Relaxed structures: KAg3ZrSe4

In KAg3ZrSe4, a fraction x of the Se atoms was replaced by S. Every composition used one cell of 9 atoms with 4 of these sites, and the atoms and the lattice relaxed.

KAg3ZrSe4 (P-43m), relaxed in r2SCAN (VASP):
{"group": "P-43m", "cell": {"a": 6.487}, "sites": [["Ag", "3c", 0, 0.5, 0.5], ["K", "1a", 0, 0, 0], ["Se", "4e", 0.2745, 0.2745, 0.2745], ["Zr", "1b", 0.5, 0.5, 0.5]]}

KAg3ZrSe4 (P-43m), relaxed in PBEsol (VASP):
{"group": "P-43m", "cell": {"a": 6.39}, "sites": [["Ag", "3c", 0, 0.5, 0.5], ["K", "1a", 0, 0, 0], ["Se", "4e", 0.2725, 0.2725, 0.2725], ["Zr", "1b", 0.5, 0.5, 0.5]]}

KAg3ZrSe4 (P-43m), relaxed in LDA (GPAW):
{"group": "P-43m", "cell": {"a": 6.286}, "sites": [["Ag", "3c", 0, 0.5, 0.5], ["K", "1a", 0, 0, 0], ["Se", "4e", 0.2708, 0.2708, 0.2708], ["Zr", "1b", 0.5, 0.5, 0.5]]}

KAg3ZrSe4 (P-43m), relaxed in MS-PBEl (VASP):
{"group": "P-43m", "cell": {"a": 6.526}, "sites": [["Ag", "3c", 0, 0.5, 0.5], ["K", "1a", 0, 0, 0], ["Se", "4e", 0.2758, 0.2758, 0.2758], ["Zr", "1b", 0.5, 0.5, 0.5]]}

KAg3ZrSe4 (P-43m), relaxed in LAK (VASP):
{"group": "P-43m", "cell": {"a": 6.606}, "sites": [["Ag", "3c", 0, 0.5, 0.5], ["K", "1a", 0, 0, 0], ["Se", "4e", 0.2761, 0.2761, 0.2761], ["Zr", "1b", 0.5, 0.5, 0.5]]}

KAg3ZrSe4 (P-43m), relaxed in B3LYP (VASP):
{"group": "P-43m", "cell": {"a": 6.645}, "sites": [["Ag", "3c", 0, 0.5, 0.5], ["K", "1a", 0, 0, 0], ["Se", "4e", 0.278, 0.278, 0.278], ["Zr", "1b", 0.5, 0.5, 0.5]]}

KAg3ZrSe3S (R3m), relaxed in PBEsol (VASP):
{"group": "R3m", "cell": {"a": 8.619, "c": 11.611}, "sites": [["Ag", "9b", 0.168, 0.3359, 0.3284], ["K", "3a", 0, 0, 0.0415], ["S", "3a", 0, 0, 0.2896], ["Se", "9b", 0.0115, 0.5057, 0.2296], ["Zr", "3a", 0, 0, 0.495]]}

KAg3ZrSe3S (R3m), relaxed in MS-PBEl (VASP):
{"group": "R3m", "cell": {"a": 8.913, "c": 11.682}, "sites": [["Ag", "9b", 0.1679, 0.3359, 0.3284], ["K", "3a", 0, 0, 0.0347], ["S", "3a", 0, 0, 0.29], ["Se", "9b", 0.0212, 0.5106, 0.2315], ["Zr", "3a", 0, 0, 0.4956]]}

KAg3ZrSe3S (R3m), relaxed in LAK (VASP):
{"group": "R3m", "cell": {"a": 9.041, "c": 11.778}, "sites": [["Ag", "9b", 0.1676, 0.3353, 0.3294], ["K", "3a", 0, 0, 0.0318], ["S", "3a", 0, 0, 0.2898], ["Se", "9b", 0.0224, 0.5112, 0.2317], ["Zr", "3a", 0, 0, 0.4951]]}

KAg3ZrSe3S (R3m), relaxed in HSE06 (VASP):
{"group": "R3m", "cell": {"a": 8.947, "c": 11.599}, "sites": [["Ag", "9b", 0.1669, 0.3339, 0.329], ["K", "3a", 0, 0, 0.0307], ["S", "3a", 0, 0, 0.2894], ["Se", "9b", 0.0238, 0.5119, 0.2324], ["Zr", "3a", 0, 0, 0.4956]]}

KAg3ZrSe2S2 (Cmm2), relaxed in PBEsol (VASP):
{"group": "Cmm2", "cell": {"a": 8.208, "b": 9.437, "c": 6.172}, "sites": [["Ag", "2b", 0, 0.5, 0.9812], ["Ag", "4c", 0.25, 0.25, 0.4923], ["K", "2a", 0, 0, 0.1147], ["S", "4e", 0, 0.2957, 0.2545], ["Se", "4d", 0.2428, 0, 0.713], ["Zr", "2b", 0, 0.5, 0.4843]]}

KAg3ZrSe2S2 (Cmm2), relaxed in LDA (GPAW):
{"group": "Cmm2", "cell": {"a": 8.019, "b": 9.333, "c": 6.054}, "sites": [["Ag", "2b", 0, 0.5, 0.9797], ["Ag", "4c", 0.25, 0.25, 0.4928], ["K", "2a", 0, 0, 0.1232], ["S", "4e", 0, 0.2953, 0.2503], ["Se", "4d", 0.2381, 0, 0.7139], ["Zr", "2b", 0, 0.5, 0.4833]]}

KAg3ZrSe2S2 (Cmm2), relaxed in MS-PBEl (VASP):
{"group": "Cmm2", "cell": {"a": 8.617, "b": 9.483, "c": 6.36}, "sites": [["Ag", "2b", 0, 0.5, 0.9832], ["Ag", "4c", 0.25, 0.25, 0.4936], ["K", "2a", 0, 0, 0.0857], ["S", "4e", 0, 0.2946, 0.265], ["Se", "4d", 0.2447, 0.5, 0.7131], ["Zr", "2b", 0, 0.5, 0.4875]]}

KAg3ZrSe2S2 (Cmm2), relaxed in LAK (VASP):
{"group": "Cmm2", "cell": {"a": 8.795, "b": 9.526, "c": 6.44}, "sites": [["Ag", "2b", 0, 0.5, 0.9862], ["Ag", "4c", 0.25, 0.25, 0.4936], ["K", "2a", 0, 0, 0.0722], ["S", "4e", 0, 0.2935, 0.2686], ["Se", "4d", 0.2421, 0.5, 0.7144], ["Zr", "2b", 0, 0.5, 0.4885]]}

KAg3ZrSe2S2 (Cmm2), relaxed in B3LYP (VASP) (doubtful: it relaxed to a cell whose proportions differ from the given one's by over 8%):
{"group": "Cmm2", "cell": {"a": 9.013, "b": 9.432, "c": 6.516}, "sites": [["Ag", "2b", 0, 0.5, 0.9919], ["Ag", "4c", 0.25, 0.25, 0.4909], ["K", "2a", 0, 0, 0.0527], ["S", "4e", 0, 0.2913, 0.275], ["Se", "4d", 0.234, 0.5, 0.716], ["Zr", "2b", 0, 0.5, 0.4915]]}

KAg3ZrSeS3 (R3m), relaxed in PBEsol (VASP):
{"group": "R3m", "cell": {"a": 9.031, "c": 9.901}, "sites": [["Ag", "9b", 0.0062, 0.5031, 0.0058], ["K", "3a", 0, 0, 0.9261], ["S", "9b", 0.0468, 0.5234, 0.2641], ["Se", "3a", 0, 0, 0.2534], ["Zr", "3a", 0, 0, 0.5106]]}

KAg3ZrSeS3 (R3m), relaxed in MS-PBEl (VASP):
{"group": "R3m", "cell": {"a": 9.201, "c": 10.363}, "sites": [["Ag", "9b", 0.0056, 0.5028, 0.0057], ["K", "3a", 0, 0, 0.9417], ["S", "9b", 0.0498, 0.5249, 0.2571], ["Se", "3a", 0, 0, 0.2616], ["Zr", "3a", 0, 0, 0.5084]]}

KAg3ZrSeS3 (R3m), relaxed in LAK (VASP):
{"group": "R3m", "cell": {"a": 9.254, "c": 10.644}, "sites": [["Ag", "9b", 0.0037, 0.5018, 0.0051], ["K", "3a", 0, 0, 0.9578], ["S", "9b", 0.049, 0.5245, 0.2523], ["Se", "3a", 0, 0, 0.2635], ["Zr", "3a", 0, 0, 0.5065]]}

KAg3ZrSeS3 (R3m), relaxed in HSE06 (VASP):
{"group": "R3m", "cell": {"a": 9.144, "c": 10.52}, "sites": [["Ag", "9b", 0.0023, 0.5011, 0.0048], ["K", "3a", 0, 0, 0.9577], ["S", "9b", 0.0487, 0.5244, 0.2522], ["Se", "3a", 0, 0, 0.2648], ["Zr", "3a", 0, 0, 0.5067]]}

KAg3ZrS4 (P-43m), relaxed in PBEsol (VASP):
{"group": "P-43m", "cell": {"a": 6.17}, "sites": [["Ag", "3c", 0, 0.5, 0.5], ["K", "1a", 0, 0, 0], ["S", "4e", 0.2757, 0.2757, 0.2757], ["Zr", "1b", 0.5, 0.5, 0.5]]}

KAg3ZrS4 (P-43m), relaxed in LDA (GPAW):
{"group": "P-43m", "cell": {"a": 6.072}, "sites": [["Ag", "3c", 0, 0.5, 0.5], ["K", "1a", 0, 0, 0], ["S", "4e", 0.2739, 0.2739, 0.2739], ["Zr", "1b", 0.5, 0.5, 0.5]]}

KAg3ZrS4 (P-43m), relaxed in MS-PBEl (VASP):
{"group": "P-43m", "cell": {"a": 6.319}, "sites": [["Ag", "3c", 0, 0.5, 0.5], ["K", "1a", 0, 0, 0], ["S", "4e", 0.2793, 0.2793, 0.2793], ["Zr", "1b", 0.5, 0.5, 0.5]]}

KAg3ZrS4 (P-43m), relaxed in LAK (VASP):
{"group": "P-43m", "cell": {"a": 6.38}, "sites": [["Ag", "3c", 0, 0.5, 0.5], ["K", "1a", 0, 0, 0], ["S", "4e", 0.2798, 0.2798, 0.2798], ["Zr", "1b", 0.5, 0.5, 0.5]]}

KAg3ZrS4 (P-43m), relaxed in HSE06 (VASP):
{"group": "P-43m", "cell": {"a": 6.303}, "sites": [["Ag", "3c", 0, 0.5, 0.5], ["K", "1a", 0, 0, 0], ["S", "4e", 0.2798, 0.2798, 0.2798], ["Zr", "1b", 0.5, 0.5, 0.5]]}
